Relaxed structures from a DFT study of P on S's site in CdS (F-43m)

They can include metastable forms and reference structures, such as a clean host or a free molecule. Learned potentials proposed many of the starting structures, and made any amorphous part.

A periodic cell (Cd64PS63, charge +2, atomic moments summing to 0.5 μB), relaxed in r2SCAN:
128
Lattice="-11.755 0 11.755 0 11.755 11.755 -11.755 11.755 0" pbc="T T T"
Cd -8.518 11.461 3.249
Cd -3.232 6.169 3.261
Cd -11.712 14.708 3.604
S -4.383 4.32 4.401
S -7.319 7.334 4.373
S -10.341 10.269 4.396
S -13.286 13.115 4.542
Cd -5.877 5.84 5.855
Cd -14.684 8.801 5.891
Cd -8.815 8.779 5.851
Cd -17.637 11.749 5.904
Cd -11.735 11.682 6.01
Cd -14.731 14.669 6.008
Cd -8.727 14.692 6.024
Cd -11.725 17.701 6.028
S -7.303 4.356 7.301
S -4.387 7.313 7.294
S -10.295 7.352 7.306
S -7.345 10.274 7.288
S -13.225 10.224 7.415
S -16.195 13.194 7.424
S -10.254 13.202 7.377
S -13.199 16.146 7.368
Cd -8.722 5.927 8.679
Cd -3.018 11.654 8.666
Cd -14.67 5.866 8.806
Cd -2.938 5.877 8.817
Cd -17.623 8.821 8.827
Cd -5.872 8.794 8.751
Cd -8.772 11.713 8.835
Cd -8.831 0.028 8.851
Cd -11.731 8.765 8.863
Cd -14.681 11.735 8.853
Cd -17.666 14.684 8.88
Cd -11.73 14.676 8.851
Cd -5.821 14.679 8.864
Cd -8.79 17.638 8.857
Cd -11.751 20.622 8.88
S -10.211 4.42 10.068
S -7.326 7.342 10.247
S -4.42 10.252 10.241
S -13.198 7.275 10.342
S -16.16 10.273 10.319
S -10.26 10.257 10.295
S -13.205 13.207 10.296
S -7.317 13.204 10.29
S -16.149 16.153 10.285
S -10.264 16.153 10.293
S -13.216 19.091 10.28
S -19.167 13.258 10.375
Cd -11.536 5.88 11.617
Cd -2.933 14.484 11.599
Cd -5.834 5.913 11.722
Cd -14.638 8.836 11.743
Cd -8.769 8.805 11.749
Cd -2.964 8.789 11.719
Cd -5.865 11.714 11.743
Cd -17.6 11.802 11.739
Cd -0.162 11.784 11.726
Cd -8.811 14.663 11.749
Cd -11.757 17.612 11.746
Cd -5.893 17.585 11.74
Cd -8.862 20.551 11.734
Cd -8.809 3.125 11.752
Cd -11.718 11.751 11.753
Cd -14.666 14.697 11.751
P -10.99 2.179 12.823
S -12.493 3.665 12.876
S -16.144 7.33 13.179
S -10.252 7.315 13.223
S -19.106 10.291 13.174
S -13.2 10.285 13.224
S -7.318 10.262 13.23
S -16.134 13.221 13.225
S -10.264 13.207 13.232
S -4.371 13.196 13.207
S -7.343 16.141 13.217
S -19.053 16.217 13.231
S -13.214 16.158 13.227
S -16.158 19.108 13.232
S -10.28 19.077 13.217
S -13.256 22.011 13.207
Cd -17.631 8.81 14.638
Cd -5.89 14.651 14.641
Cd -11.781 20.527 14.639
Cd -11.71 8.837 14.654
Cd -14.671 11.749 14.694
Cd -8.793 11.737 14.687
Cd -17.576 14.723 14.653
Cd -11.743 14.683 14.681
Cd -14.685 17.634 14.681
Cd -8.812 17.611 14.685
Cd -20.486 17.692 14.705
Cd -17.607 20.574 14.718
Cd -14.713 23.457 14.683
S -16.161 10.256 16.128
S -7.312 13.198 16.146
S -10.273 16.15 16.15
S -13.14 7.325 16.162
S -10.256 10.259 16.153
S -13.212 13.215 16.154
S -19.093 13.289 16.153
S -16.159 16.176 16.157
S -19.071 19.13 16.218
S -13.227 19.108 16.152
S -16.153 22.039 16.203
S -21.898 16.274 16.329
Cd -14.673 8.812 17.613
Cd -17.611 11.75 17.603
Cd -11.735 11.742 17.594
Cd -14.686 14.694 17.596
Cd -8.8 14.67 17.587
Cd -11.751 17.628 17.589
Cd -17.597 17.641 17.651
Cd -20.549 20.605 17.672
S -16.185 13.238 19.05
S -13.187 10.241 19.052
S -10.251 13.191 19.053
S -13.234 16.178 19.054
S -16.145 19.103 19.136
S -19.027 16.186 19.177
S -21.998 19.16 19.188
S -19.101 22.065 19.159
Cd -11.751 14.681 20.442
S -13.26 13.14 21.797
S -16.088 16.149 22.09
S -19.08 19.114 22.073
S -22.067 22.112 22.117

A periodic cell (Cd27PS26, charge +1), relaxed in r2SCAN:
54
Lattice="-8.8163 0 8.8163 0 8.8163 8.8163 -8.8163 8.8163 0" pbc="T T T"
Cd -11.623 8.852 2.883
Cd -3.097 5.873 2.992
Cd -5.645 8.432 3.295
S -10.035 10.308 4.241
S -4.438 4.275 4.482
S -7.315 7.125 4.593
Cd -3.086 8.735 5.845
Cd -11.508 11.723 5.751
Cd -14.622 8.812 5.852
Cd -8.782 8.832 5.869
Cd -5.95 11.779 5.861
Cd -5.775 5.684 6.045
S -12.938 10.179 7.202
S -10.215 7.277 7.292
S -10.201 13.213 7.326
S -4.426 7.24 7.439
S -7.309 10.244 7.356
S -7.583 3.894 7.816
Cd -8.72 0.216 8.596
Cd -11.625 8.719 8.816
Cd -8.793 11.719 8.814
Cd -3.069 11.757 8.785
Cd -5.958 14.67 8.758
Cd -11.495 14.808 8.825
Cd -8.939 5.826 8.903
Cd -5.908 8.77 8.872
Cd -13.92 11.493 9.057
P -7.518 2.327 9.374
S -13.298 7.354 10.223
S -10.028 16.313 10.23
S -10.53 4.449 10.302
S -7.373 7.26 10.292
S -10.242 10.229 10.304
S -4.421 10.229 10.305
S -7.319 13.174 10.289
S -12.936 13.351 10.349
Cd -8.726 3.093 11.489
Cd -14.627 14.691 11.742
Cd -8.78 14.683 11.705
Cd -8.802 8.745 11.792
Cd -11.623 11.736 11.811
Cd -5.913 11.671 11.766
S -13.143 16.208 13.146
S -10.373 7.311 13.217
S -13.284 10.313 13.17
S -16.155 13.239 13.157
S -7.373 10.239 13.271
S -10.215 13.253 13.252
Cd -8.798 5.893 14.629
Cd -8.945 11.64 14.701
Cd -11.779 14.711 14.653
S -10.529 10.241 16.082
S -13.275 13.249 16.099
S -16.149 16.178 16.09

A periodic cell (Cd27PS26, charge +2, atomic moments summing to 0.6 μB), relaxed in r2SCAN:
54
Lattice="-8.8163 0 8.8163 0 8.8163 8.8163 -8.8163 8.8163 0" pbc="T T T"
Cd -5.935 5.91 0.027
Cd -11.718 8.769 2.973
Cd -3.488 6.399 3.144
Cd -8.552 11.53 3.694
S -4.407 4.422 4.32
S -7.434 7.465 4.381
S -10.332 10.134 4.629
Cd -5.898 5.956 5.746
Cd -3.065 8.784 5.743
Cd -2.971 3.004 5.881
Cd -0.085 5.899 5.875
Cd -11.72 5.853 5.967
Cd -8.847 8.689 6.139
Cd -5.732 11.796 6.16
S -7.321 4.391 7.137
S -4.458 7.346 7.306
S -13.231 10.258 7.303
S -7.332 10.268 7.436
S -10.317 13.232 7.353
S -10.3 7.199 7.603
Cd -5.778 3.063 8.624
Cd -8.566 5.804 8.786
Cd -2.97 5.92 8.782
Cd -2.811 11.532 8.778
Cd -8.842 11.778 8.829
Cd -5.849 8.806 8.886
Cd -11.785 8.865 8.861
P -16.681 10.695 9.946
S -9.315 3.422 10.125
S -10.275 16.202 10.221
S -13.575 7.683 10.278
S -10.314 10.309 10.3
S -4.327 10.262 10.33
S -13.254 13.22 10.253
S -7.377 13.247 10.29
S -7.312 7.284 10.351
Cd -8.832 8.831 11.7
Cd -5.89 11.762 11.673
Cd -8.843 14.742 11.73
Cd -15.059 9.228 11.79
Cd -11.777 11.792 11.756
Cd -14.627 14.683 11.813
S -10.326 7.314 13.126
S -7.307 10.248 13.138
S -13.331 10.383 13.218
S -10.312 13.274 13.193
S -13.153 16.117 13.284
S -15.989 13.286 13.469
Cd -8.822 11.732 14.511
Cd -5.877 8.803 14.629
S -10.33 10.226 15.897
S -16.156 16.137 16.091
S -13.064 13.252 16.429
Cd -8.921 8.757 17.382

A periodic cell (Cd64PS63, charge +2, atomic moments summing to 0.6 μB), relaxed in r2SCAN:
128
Lattice="-11.755 0 11.755 0 11.755 11.755 -11.755 11.755 0" pbc="T T T"
Cd -14.627 11.713 2.916
Cd -3.233 6.155 3.246
Cd -8.57 11.512 3.244
Cd -11.411 14.517 3.604
S -4.378 4.319 4.399
S -7.321 7.339 4.372
S -10.344 10.265 4.409
S -13.207 13.123 4.534
Cd -5.876 5.836 5.841
Cd -14.658 8.785 5.882
Cd -8.819 8.78 5.858
Cd -17.585 11.723 5.863
Cd -11.742 11.658 6.038
Cd -14.679 14.666 5.961
Cd -11.741 17.679 6.02
Cd -8.689 14.693 6.074
S -7.295 4.337 7.287
S -10.289 7.332 7.312
S -4.392 7.306 7.288
S -7.346 10.262 7.301
S -13.216 10.191 7.439
S -16.149 13.178 7.38
S -10.244 13.189 7.385
S -13.203 16.14 7.38
Cd -3.026 11.612 8.627
Cd -8.726 5.885 8.673
Cd -2.945 5.873 8.819
Cd -17.595 8.794 8.817
Cd -5.88 8.771 8.762
Cd -17.621 14.659 8.827
Cd -11.721 8.733 8.889
Cd -14.677 11.722 8.857
Cd -8.769 11.706 8.852
Cd -11.723 14.669 8.851
Cd -5.786 14.66 8.891
Cd -8.778 17.635 8.86
S -10.226 4.364 10.066
S -7.336 7.303 10.246
S -4.411 10.232 10.234
S -16.146 10.248 10.323
S -10.252 10.235 10.309
S -19.126 13.198 10.308
S -13.199 13.193 10.296
S -7.3 13.188 10.303
S -16.156 16.134 10.279
S -10.25 16.143 10.293
S -13.206 19.085 10.269
S -13.184 7.237 10.365
Cd -8.733 3.084 11.634
Cd -11.537 5.826 11.636
Cd -2.916 8.814 11.72
Cd -17.589 11.768 11.742
Cd -14.661 14.688 11.746
Cd -17.587 17.649 11.73
Cd -11.745 17.61 11.739
Cd -5.876 17.573 11.742
Cd -8.843 20.55 11.728
Cd -14.627 8.81 11.751
Cd -8.762 8.777 11.759
Cd -11.714 11.739 11.758
Cd -5.831 11.705 11.753
Cd -8.796 14.655 11.753
P -10.99 2.153 12.891
S -12.505 3.627 12.909
S -16.158 7.338 13.189
S -10.242 7.267 13.225
S -7.296 10.237 13.219
S -19.137 10.319 13.185
S -13.193 10.264 13.227
S -16.132 13.203 13.215
S -10.248 13.189 13.23
S -4.319 13.186 13.197
S -13.202 16.146 13.216
S -7.322 16.133 13.223
S -19.075 16.158 13.214
S -16.129 19.103 13.201
S -10.262 19.077 13.206
S -13.169 22.063 13.154
Cd -17.653 8.821 14.628
Cd -11.695 8.807 14.641
Cd -5.849 14.633 14.621
Cd -11.76 20.544 14.616
Cd -14.668 11.737 14.688
Cd -8.769 11.716 14.674
Cd -17.57 14.697 14.654
Cd -11.73 14.673 14.668
Cd -20.479 17.644 14.715
Cd -14.668 17.63 14.668
Cd -8.798 17.612 14.674
Cd -17.569 20.564 14.706
S -13.137 7.312 16.15
S -10.231 10.226 16.129
S -16.173 10.254 16.118
S -13.199 13.198 16.139
S -7.275 13.177 16.122
S -10.253 16.14 16.134
S -16.146 16.163 16.134
S -13.199 19.112 16.125
S -19.095 13.293 16.164
S -19.031 19.098 16.183
S -16.087 22.031 16.162
S -21.857 16.276 16.386
Cd -8.77 14.649 17.549
Cd -14.684 8.793 17.585
Cd -17.626 11.741 17.604
Cd -11.718 11.708 17.559
Cd -14.677 14.679 17.58
Cd -17.575 17.622 17.649
Cd -11.733 17.623 17.564
Cd -20.52 20.558 17.637
S -13.181 10.216 19.015
S -16.182 13.226 19.034
S -10.222 13.162 19.009
S -13.211 16.165 19.03
S -16.111 19.082 19.127
S -19.046 22.021 19.104
S -18.983 16.183 19.208
S -21.98 19.136 19.16
Cd -11.743 14.629 20.391
Cd -20.548 23.481 20.525
Cd -14.644 17.594 20.556
Cd -23.5 20.588 20.591
S -13.265 13.113 21.736
S -22.026 22.075 22.049
S -16.056 16.139 22.105
S -19.058 19.109 22.078
Cd -14.624 14.474 23.335
Cd -11.826 11.816 23.359

A periodic cell (Cd27PS26, charge +3, net moment 2 μB), relaxed in HSE06:
54
Lattice="-8.8163 0 8.8163 0 8.8163 8.8163 -8.8163 8.8163 0" pbc="T T T"
Cd -3.181 6.117 3.224
Cd -5.657 8.6 3.27
Cd -8.815 11.762 3.716
S -4.388 4.33 4.388
S -7.422 7.347 4.41
S -10.371 10.159 4.589
Cd -5.848 5.888 5.788
Cd -5.89 0.022 5.871
Cd -11.743 5.88 5.888
Cd -8.812 8.751 6.039
Cd -11.8 11.756 5.997
Cd -5.807 11.755 6.046
Cd -8.812 14.739 5.997
S -7.355 4.415 7.174
S -4.407 7.335 7.28
S -10.319 7.288 7.449
S -13.272 10.258 7.421
S -7.333 10.266 7.393
S -10.287 13.221 7.373
Cd -5.742 3.193 8.62
Cd -0.25 8.673 8.621
Cd -8.597 5.986 8.664
Cd -3.043 11.541 8.662
Cd -2.961 5.901 8.784
Cd -5.846 8.785 8.807
Cd -8.819 11.751 8.826
Cd -11.729 8.858 8.868
Cd -5.923 14.668 8.866
P -8.181 2.296 9.85
S -9.609 3.721 10.031
S -7.311 7.323 10.296
S -13.254 7.365 10.304
S -4.387 10.246 10.291
S -10.277 10.293 10.306
S -7.363 13.205 10.299
S -13.236 13.252 10.293
S -10.318 16.168 10.292
Cd -8.794 8.831 11.708
Cd -5.895 11.73 11.703
Cd -11.742 11.781 11.716
Cd -8.839 14.676 11.713
Cd -14.649 14.742 11.777
Cd -11.791 17.603 11.775
S -10.214 7.316 13.21
S -7.322 10.253 13.181
S -13.228 10.358 13.238
S -10.324 13.258 13.187
S -13.219 16.163 13.278
S -16.028 13.311 13.41
Cd -8.821 11.761 14.51
Cd -11.764 8.784 14.613
S -10.291 10.285 15.995
S -16.136 16.207 16.233
S -13.163 13.262 16.265

A periodic cell (Cd27PS26, charge +2, net moment 1 μB), relaxed in HSE06:
54
Lattice="-8.8163 0 8.8163 0 8.8163 8.8163 -8.8163 8.8163 0" pbc="T T T"
Cd -3.18 6.105 3.19
Cd -5.699 8.628 3.212
Cd -8.764 11.756 3.613
S -4.387 4.329 4.369
S -7.432 7.352 4.385
S -10.346 10.182 4.576
Cd -5.87 5.875 5.774
Cd -5.9 0.032 5.918
Cd -11.746 5.88 5.903
Cd -8.821 8.745 6.035
Cd -11.814 11.744 5.996
Cd -5.804 11.766 6.045
Cd -8.818 14.769 6.01
S -7.328 4.406 7.172
S -4.424 7.333 7.249
S -7.333 10.264 7.388
S -10.287 13.215 7.357
S -10.294 7.267 7.471
S -13.299 10.302 7.461
Cd -8.618 5.882 8.726
Cd -2.937 11.56 8.704
Cd -5.867 3.137 8.811
Cd -2.96 5.912 8.755
Cd -5.841 8.779 8.804
Cd -0.188 8.85 8.771
Cd -11.733 8.867 8.836
Cd -8.821 11.753 8.824
Cd -5.937 14.675 8.827
P -8.079 2.182 9.871
S -9.574 3.663 9.966
S -7.306 7.314 10.291
S -13.261 7.367 10.281
S -4.377 10.239 10.276
S -10.279 10.29 10.305
S -7.361 13.208 10.296
S -13.205 13.295 10.294
S -10.34 16.16 10.266
Cd -8.78 8.828 11.705
Cd -5.891 11.712 11.69
Cd -11.74 11.805 11.71
Cd -8.87 14.686 11.69
Cd -14.637 14.745 11.791
Cd -11.774 17.599 11.774
S -10.226 7.311 13.187
S -7.32 10.254 13.187
S -13.26 10.37 13.196
S -10.316 13.26 13.199
S -13.218 16.185 13.306
S -16.037 13.327 13.422
Cd -11.797 8.787 14.576
Cd -8.828 11.754 14.554
S -10.328 10.249 15.943
S -13.147 13.242 16.283
S -16.181 16.242 16.266

A periodic cell (Cd27PS26, charge +1), relaxed in HSE06:
54
Lattice="-8.8163 0 8.8163 0 8.8163 8.8163 -8.8163 8.8163 0" pbc="T T T"
Cd -11.716 8.754 2.988
Cd -3.474 6.422 3.127
Cd -8.573 11.523 3.623
S -4.392 4.445 4.303
S -7.431 7.454 4.384
S -10.318 10.132 4.634
Cd -5.879 5.978 5.75
Cd -2.966 3.006 5.873
Cd -0.058 5.91 5.876
Cd -11.71 5.845 5.982
Cd -8.837 8.673 6.136
Cd -5.73 11.778 6.14
S -7.285 4.424 7.118
S -4.425 7.356 7.298
S -13.222 10.297 7.304
S -10.298 13.235 7.337
S -7.331 10.264 7.442
S -10.276 7.189 7.614
Cd -5.861 3.017 8.693
Cd -0.092 8.782 8.694
Cd -8.576 5.711 8.831
Cd -2.969 5.897 8.784
Cd -11.783 8.878 8.832
Cd -2.771 11.522 8.827
Cd -8.841 11.779 8.829
Cd -5.932 14.727 8.831
Cd -5.846 8.785 8.872
P -16.602 10.705 9.923
S -9.334 3.453 10.097
S -13.234 13.23 10.243
S -10.309 16.154 10.245
S -7.303 7.275 10.338
S -13.569 7.688 10.269
S -4.339 10.236 10.333
S -10.309 10.308 10.301
S -7.374 13.244 10.295
Cd -8.815 8.824 11.688
Cd -5.883 11.757 11.682
Cd -15.133 9.261 11.752
Cd -11.795 11.794 11.753
Cd -14.621 14.663 11.802
Cd -8.854 14.73 11.753
S -10.322 7.33 13.13
S -7.311 10.247 13.146
S -13.338 10.361 13.205
S -10.314 13.245 13.211
S -13.165 16.102 13.301
S -16.001 13.259 13.457
Cd -11.856 8.82 14.573
Cd -8.8 11.74 14.564
Cd -5.867 8.817 14.659
S -10.301 10.215 15.935
S -16.174 16.165 16.119
S -13.067 13.219 16.428

A periodic cell (Cd27PS26, charge -1), relaxed in HSE06:
54
Lattice="-8.8163 0 8.8163 0 8.8163 8.8163 -8.8163 8.8163 0" pbc="T T T"
Cd -5.878 2.945 2.936
Cd -8.822 5.901 2.945
Cd -11.734 8.818 2.942
S -4.405 4.407 4.407
S -7.338 7.336 4.418
S -10.294 10.289 4.423
Cd -8.819 2.947 5.902
Cd -2.936 2.943 5.877
Cd -11.753 5.881 5.878
Cd -5.882 5.885 5.876
Cd -14.689 8.817 5.89
Cd -8.817 8.817 5.862
S -7.331 4.417 7.339
S -10.28 7.342 7.349
S -4.405 7.346 7.345
S -13.207 10.286 7.333
S -7.344 10.284 7.342
S -10.281 13.224 7.347
Cd -11.728 2.947 8.812
Cd -14.685 5.902 8.808
Cd -8.815 5.864 8.815
Cd -2.937 5.884 8.819
Cd -11.766 8.817 8.813
Cd -5.876 8.822 8.813
Cd -8.814 11.76 8.815
Cd -17.575 8.872 8.87
Cd -14.736 11.711 8.86
S -10.29 4.416 10.299
S -13.21 7.335 10.291
S -7.345 7.343 10.285
P -16.156 10.298 10.285
S -10.287 10.285 10.285
S -4.4 10.283 10.285
S -13.213 13.235 10.274
S -7.345 13.229 10.285
S -10.293 16.151 10.278
Cd -11.751 5.885 11.748
Cd -14.745 8.867 11.7
Cd -17.582 11.712 11.708
Cd -8.817 8.823 11.754
Cd -11.78 11.762 11.756
Cd -14.692 14.681 11.754
S -10.282 7.346 13.226
S -13.217 10.269 13.228
S -7.346 10.284 13.228
S -16.17 13.234 13.234
S -10.284 13.215 13.224
S -13.223 16.158 13.221
Cd -8.807 5.884 14.692
Cd -11.754 8.831 14.691
Cd -14.688 11.761 14.667
S -10.287 10.267 16.158
S -13.222 13.216 16.163
S -16.166 16.152 16.152

A periodic cell (Cd27PS26, net moment 1 μB), relaxed in HSE06:
54
Lattice="-8.8163 0 8.8163 0 8.8163 8.8163 -8.8163 8.8163 0" pbc="T T T"
Cd -2.922 0.008 2.917
Cd -2.939 5.873 2.945
Cd -5.889 8.804 2.94
S -4.398 4.379 4.412
S -7.347 7.315 4.425
S -10.235 10.302 4.361
Cd -5.891 0.007 5.886
Cd -11.752 5.882 5.877
Cd -5.862 5.874 5.871
Cd -0.01 5.873 5.879
Cd -8.799 8.822 5.866
Cd -2.936 8.807 5.875
Cd -11.753 11.731 5.876
S -7.378 4.432 7.327
S -4.407 7.331 7.348
S -10.3 7.377 7.333
S -7.34 10.282 7.346
S -10.289 13.196 7.341
S -13.269 10.303 7.393
Cd -5.919 3.049 8.844
Cd -14.689 5.879 8.813
Cd -8.83 5.92 8.8
Cd -2.933 5.873 8.805
Cd -17.617 8.808 8.812
Cd -11.769 8.824 8.833
Cd -5.872 8.82 8.812
Cd -8.81 11.755 8.819
S -10.292 4.424 10.257
S -13.211 7.321 10.289
S -7.343 7.349 10.286
P -16.159 10.218 10.285
S -10.284 10.282 10.289
S -4.403 10.284 10.281
S -13.209 13.242 10.314
S -7.345 13.218 10.284
S -10.293 16.138 10.28
Cd -8.772 3.049 11.728
Cd -5.881 11.756 11.748
Cd -5.857 5.922 11.769
Cd -8.818 8.821 11.757
Cd -11.758 11.745 11.771
Cd -8.819 14.695 11.754
S -10.281 7.329 13.221
S -13.211 10.261 13.235
S -7.347 10.283 13.225
S -16.122 13.247 13.243
S -10.289 13.221 13.226
S -13.202 16.194 13.239
Cd -14.669 11.744 14.693
Cd -8.835 11.747 14.692
S -16.158 16.132 16.145
S -10.292 10.262 16.15
S -13.215 13.221 16.161
Cd -11.748 11.745 17.613

A periodic cell (Cd27PS26, charge +1, net moment 2 μB), relaxed in HSE06:
54
Lattice="-8.8163 0 8.8163 0 8.8163 8.8163 -8.8163 8.8163 0" pbc="T T T"
Cd -5.887 5.896 0.02
Cd -8.793 5.897 2.926
Cd -2.943 5.878 2.946
Cd -0.118 3.046 3.047
S -4.4 4.388 4.41
S -7.324 7.349 4.412
S -10.28 10.249 4.409
Cd -2.933 2.949 5.879
Cd -11.752 5.882 5.877
Cd -5.863 5.878 5.869
Cd -8.792 8.803 5.9
Cd -2.935 8.77 5.877
Cd -5.864 11.754 5.908
Cd -8.82 14.693 5.886
S -7.368 4.402 7.336
S -10.284 7.343 7.35
S -13.222 10.25 7.348
S -4.41 7.323 7.36
S -7.342 10.279 7.351
S -10.28 13.208 7.351
Cd -5.777 3.045 8.687
Cd -8.811 5.902 8.818
Cd -11.733 8.805 8.84
Cd -5.878 8.821 8.817
Cd -8.806 11.752 8.823
Cd -2.972 11.762 8.805
Cd -11.743 14.694 8.812
S -10.285 4.398 10.264
S -7.345 7.342 10.285
S -13.224 7.354 10.309
P -16.144 10.207 10.3
S -10.279 10.28 10.287
S -4.408 10.28 10.284
S -13.227 13.203 10.298
S -7.345 13.222 10.285
S -10.267 16.178 10.267
Cd -5.882 5.897 11.746
Cd -2.959 8.807 11.734
Cd -5.882 11.755 11.747
Cd -8.813 8.821 11.751
Cd -11.726 11.753 11.763
Cd -14.604 8.836 11.853
S -10.269 7.322 13.218
S -7.346 10.279 13.22
S -16.143 13.207 13.223
S -10.277 13.251 13.204
S -13.224 16.152 13.218
S -13.171 10.305 13.277
Cd -5.892 8.806 14.666
Cd -8.826 11.764 14.652
S -10.332 10.317 16.111
S -13.237 13.252 16.172
S -16.174 16.174 16.171
Cd -8.912 8.843 17.523

A periodic cell (Cd27PS26, charge +3, net moment 2 μB), relaxed in DD-RSH-CAM:
54
Lattice="-8.8163 0 8.8163 0 8.8163 8.8163 -8.8163 8.8163 0" pbc="T T T"
Cd -3.166 6.103 3.21
Cd -5.669 8.612 3.248
Cd -8.852 11.799 3.748
S -4.383 4.323 4.39
S -7.429 7.355 4.407
S -10.382 10.15 4.58
Cd -5.856 5.887 5.783
Cd -11.745 5.877 5.885
Cd -8.82 8.751 6.038
Cd -11.802 11.739 5.997
Cd -5.805 11.761 6.044
Cd -8.797 14.74 5.999
S -7.352 4.41 7.183
S -4.405 7.333 7.282
S -10.324 7.281 7.449
S -13.273 10.242 7.418
S -7.332 10.267 7.389
S -10.291 13.224 7.367
Cd -5.702 3.206 8.597
Cd -0.263 8.635 8.597
Cd -8.606 5.979 8.675
Cd -3.035 11.549 8.675
Cd -2.959 5.898 8.8
Cd -5.847 8.787 8.812
Cd -8.82 11.753 8.825
Cd -11.724 8.854 8.866
Cd -5.915 14.662 8.867
P -8.211 2.327 9.843
S -9.629 3.742 10.078
S -7.315 7.322 10.3
S -13.247 7.362 10.295
S -10.276 10.293 10.302
S -4.387 10.251 10.295
S -13.234 13.248 10.3
S -7.362 13.205 10.296
S -10.314 16.167 10.299
Cd -8.791 8.834 11.707
Cd -5.896 11.73 11.704
Cd -11.735 11.779 11.718
Cd -8.837 14.672 11.715
Cd -14.649 14.744 11.772
Cd -11.797 17.598 11.77
S -10.204 7.313 13.211
S -7.319 10.253 13.182
S -13.233 10.364 13.232
S -10.322 13.257 13.191
S -13.218 16.161 13.279
S -16.019 13.322 13.403
Cd -8.819 11.758 14.513
Cd -11.764 8.79 14.606
Cd -5.889 8.834 14.679
S -10.288 10.284 16.003
S -16.118 16.207 16.234
S -13.155 13.264 16.266

A periodic cell (Cd27PS26, charge +2, net moment 1 μB), relaxed in DD-RSH-CAM:
54
Lattice="-8.8163 0 8.8163 0 8.8163 8.8163 -8.8163 8.8163 0" pbc="T T T"
Cd -3.166 6.09 3.172
Cd -5.712 8.639 3.196
Cd -8.774 11.767 3.622
S -4.385 4.33 4.367
S -7.431 7.355 4.383
S -10.349 10.179 4.58
Cd -5.873 5.872 5.774
Cd -5.9 0.032 5.916
Cd -11.746 5.88 5.904
Cd -8.823 8.74 6.036
Cd -11.817 11.743 5.996
Cd -5.8 11.768 6.047
Cd -8.817 14.771 6.01
S -7.33 4.403 7.175
S -4.426 7.334 7.245
S -7.333 10.264 7.386
S -10.286 13.214 7.354
S -10.296 7.264 7.475
S -13.299 10.298 7.461
Cd -8.62 5.878 8.731
Cd -2.935 11.561 8.708
Cd -5.854 3.145 8.806
Cd -2.96 5.911 8.752
Cd -5.842 8.779 8.803
Cd -0.198 8.835 8.763
Cd -11.733 8.864 8.838
Cd -8.821 11.752 8.824
Cd -5.934 14.675 8.83
P -8.088 2.189 9.861
S -9.575 3.663 9.976
S -7.306 7.314 10.291
S -13.261 7.368 10.283
S -4.377 10.24 10.276
S -10.279 10.29 10.305
S -7.36 13.208 10.296
S -13.2 13.3 10.298
S -10.344 16.156 10.271
Cd -8.78 8.826 11.706
Cd -5.89 11.712 11.691
Cd -11.739 11.804 11.712
Cd -8.868 14.684 11.692
Cd -14.637 14.746 11.793
Cd -11.775 17.6 11.776
S -10.227 7.309 13.185
S -7.319 10.254 13.185
S -13.264 10.369 13.194
S -10.317 13.261 13.2
S -13.218 16.186 13.307
S -16.033 13.332 13.428
Cd -11.795 8.79 14.576
Cd -8.827 11.754 14.552
S -10.326 10.252 15.944
S -13.143 13.244 16.287
S -16.176 16.241 16.266

A periodic cell (Cd27PS26, charge +1), relaxed in DD-RSH-CAM:
54
Lattice="-8.8163 0 8.8163 0 8.8163 8.8163 -8.8163 8.8163 0" pbc="T T T"
Cd -11.716 8.754 2.99
Cd -3.468 6.415 3.113
Cd -8.579 11.529 3.629
S -4.391 4.446 4.3
S -7.428 7.457 4.383
S -10.321 10.13 4.641
Cd -5.879 5.976 5.749
Cd -2.969 3.006 5.873
Cd -0.058 5.912 5.876
Cd -11.71 5.844 5.984
Cd -8.839 8.669 6.138
Cd -5.726 11.78 6.143
S -7.287 4.426 7.118
S -4.425 7.357 7.297
S -13.221 10.295 7.302
S -10.297 13.235 7.335
S -7.331 10.264 7.439
S -10.278 7.185 7.62
Cd -5.854 3.023 8.687
Cd -0.099 8.775 8.688
Cd -8.579 5.708 8.835
Cd -2.969 5.896 8.782
Cd -11.782 8.877 8.831
Cd -2.768 11.524 8.831
Cd -8.841 11.779 8.829
Cd -5.932 14.726 8.831
Cd -5.847 8.785 8.872
P -16.609 10.712 9.925
S -9.335 3.454 10.101
S -13.232 13.232 10.245
S -10.311 16.152 10.248
S -7.303 7.275 10.338
S -13.571 7.691 10.263
S -4.339 10.237 10.333
S -10.309 10.308 10.301
S -7.374 13.245 10.295
Cd -8.815 8.823 11.688
Cd -15.129 9.257 11.748
Cd -5.882 11.756 11.682
Cd -11.795 11.793 11.754
Cd -14.622 14.663 11.804
Cd -8.853 14.729 11.754
S -10.323 7.329 13.126
S -7.311 10.248 13.144
S -13.341 10.36 13.204
S -10.315 13.246 13.211
S -13.164 16.102 13.302
S -15.999 13.263 13.463
Cd -11.854 8.82 14.572
Cd -8.799 11.739 14.563
Cd -5.867 8.816 14.658
S -10.303 10.218 15.935
S -16.171 16.164 16.118
S -13.063 13.22 16.434
